Relaxed structures: HfTaMn2

Superlattices of HfTaMn2 and HfNbMn2 were built with (001) interfaces. Each has n planes of Ta and then n of Nb, and n was varied. Each stands free: its atoms and lattice relaxed, so the two kinds of layer share one in-plane lattice. The two pure crystals are given unstrained, in the same structure.

HfTaMn2 (P4/mmm), spin-polarized, relaxed in r2SCAN (VASP):
{"group": "P4/mmm", "cell": {"a": 3.089, "c": 6.203}, "sites": [["Hf", "1a", 0, 0, 0], ["Mn", "2h", 0.5, 0.5, 0.261], ["Ta", "1b", 0, 0, 0.5]]}

Hf2TaNbMn4 (P4/mmm), 1 + 1 superlattice, spin-polarized, relaxed in PBEsol (VASP):
{"group": "P4/mmm", "cell": {"a": 3.064, "c": 12.31}, "sites": [["Hf", "2g", 0, 0, 0.2501], ["Mn", "2h", 0.5, 0.5, 0.1194], ["Mn", "2h", 0.5, 0.5, 0.3803], ["Nb", "1a", 0, 0, 0], ["Ta", "1b", 0, 0, 0.5]]}

HfNbMn2 (P4/mmm), spin-polarized, relaxed in r2SCAN (VASP):
{"group": "P4/mmm", "cell": {"a": 3.093, "c": 6.207}, "sites": [["Hf", "1a", 0, 0, 0], ["Mn", "2h", 0.5, 0.5, 0.2614], ["Nb", "1b", 0, 0, 0.5]]}
